Relaxed structures: BaAl2ZrO6

In BaAl2ZrO6, every Ba atom was replaced by Ca or Pb. Each began in the structure of BaAl2ZrO6, and the atoms and the lattice relaxed within its symmetry.

PbAl2ZrO6 (R32), held on the lattice of BaAl2ZrO6, relaxed in PBE (Quantum ESPRESSO):
{"group": "R32", "cell": {"a": 5.401, "c": 13.32}, "sites": [["Al", "6c", 0, 0, 0.2451], ["O", "9d", 0, 0.3833, 0], ["O", "9e", 0, 0.5494, 0.5], ["Pb", "3b", 0, 0, 0.5], ["Zr", "3a", 0, 0, 0]]}
